Relaxed structures: CdHg5Te6

In CdHg5Te6, a fraction x of the Cd atoms was replaced by Zn. Every composition used one cell of 24 atoms with 2 of these sites, and the atoms and the lattice relaxed.

CdHg5Te6 (P1), relaxed in rev-vdW-DF2 (CP2K):
24
Lattice="2.7754 4.6283 -7.4193 -2.7819 4.625 7.4148 11.1324 -2.3211 0.1748" pbc="T T T"
Te 7.644 2.856 -5.469
Hg 5.509 4.558 -4.814
Hg 1.39 4.742 -3.718
Te 10.277 4.295 -2.485
Hg 8.394 2.234 -2.415
Te 6.251 0.542 -1.768
Te 6.248 5.169 -1.771
Hg 4.177 2.294 -1.079
Te 2.224 4.309 -1.056
Hg 4.173 6.921 -1.081
Cd 0.002 2.581 -0.01
Cd -0.001 7.208 -0.013
Te 8.905 1.981 1.214
Te 8.902 6.607 1.212
Hg 6.954 -0.032 1.27
Hg 6.951 4.594 1.267
Te 4.865 2.854 1.948
Te 0.851 1.994 2.641
Hg 2.731 4.557 2.603
Te 0.848 6.62 2.639
Hg -1.389 4.74 3.699
Te 7.498 4.293 4.932
Hg 5.616 2.232 5.002
Te -0.555 4.307 6.361

ZnCdHg10Te12 (P1), relaxed in rev-vdW-DF2 (CP2K):
24
Lattice="2.7387 4.6404 -7.3552 -2.7476 4.633 7.3473 11.0592 -2.3286 0.1985" pbc="T T T"
Te 7.594 2.874 -5.425
Hg 5.459 4.603 -4.809
Hg 12.406 2.445 -3.479
Te 10.196 4.327 -2.468
Hg 8.357 2.221 -2.416
Te 10.249 -0.336 -2.266
Te 6.166 5.155 -1.781
Te 6.198 0.555 -1.737
Hg 4.15 6.954 -1.112
Hg 4.095 2.271 -1.02
Te 2.128 4.286 -1.001
Zn 0.036 2.732 -0.016
Cd -0.004 7.17 -0.009
Hg 6.977 -0.061 1.248
Te 8.944 1.95 1.171
Te 8.841 6.583 1.208
Hg 6.884 4.606 1.31
Te 4.853 2.828 1.985
Te 0.793 1.995 2.453
Hg 2.702 4.542 2.594
Te 0.865 6.649 2.642
Hg -1.366 4.752 3.65
Hg 5.57 2.269 5.057
Te -0.547 4.295 6.311

ZnHg5Te6 (P1), relaxed in PBEsol (VASP):
24
Lattice="2.6658 4.5488 -7.1716 -2.6777 4.5502 7.1683 10.6983 -2.2884 0.1646" pbc="T T T"
Te 7.383 2.785 -5.257
Hg 5.279 4.471 -4.671
Hg 1.334 4.721 -3.594
Te 9.908 -0.322 -2.251
Hg 8.079 2.182 -2.32
Te 9.902 4.227 -2.253
Te 5.962 0.514 -1.738
Te 5.956 5.063 -1.74
Hg 3.959 2.222 -1.023
Te 2.06 4.186 -0.984
Hg 3.953 6.771 -1.025
Zn 10.697 0.39 0.154
Zn 10.691 4.94 0.152
Te 8.632 1.892 1.132
Te 8.626 6.441 1.13
Hg 6.736 -0.073 1.206
Hg 6.73 4.476 1.204
Te 4.711 2.786 1.913
Te 0.79 1.969 2.395
Te 0.784 6.519 2.394
Hg 2.607 4.472 2.499
Hg -1.338 4.722 3.576
Hg 5.407 2.183 4.85
Te -0.612 4.187 6.186

ZnHg5Te6 (P1), relaxed in rev-vdW-DF2 (CP2K):
24
Lattice="2.6976 4.6602 -7.2895 -2.7088 4.6509 7.2797 10.9766 -2.3406 0.2257" pbc="T T T"
Te 7.549 2.861 -5.325
Hg 5.401 4.598 -4.749
Hg 12.3 2.468 -3.427
Hg 8.259 2.27 -2.312
Te 10.155 -0.319 -2.236
Te 10.15 4.336 -2.24
Te 6.108 0.536 -1.739
Te 6.103 5.191 -1.744
Hg 4.06 2.304 -1.081
Hg 4.054 6.959 -1.086
Te 2.093 4.279 -0.982
Zn 0.026 2.663 0.005
Zn 0.021 7.319 0
Te 8.882 1.922 1.179
Te 8.877 6.578 1.174
Hg 6.917 -0.052 1.301
Hg 6.911 4.603 1.296
Te 4.846 2.856 1.959
Te 0.82 2.012 2.468
Hg 2.698 4.593 2.535
Te 0.815 6.668 2.463
Hg 9.596 2.464 3.857
Hg 5.556 2.265 4.972
Te -0.61 4.274 6.303
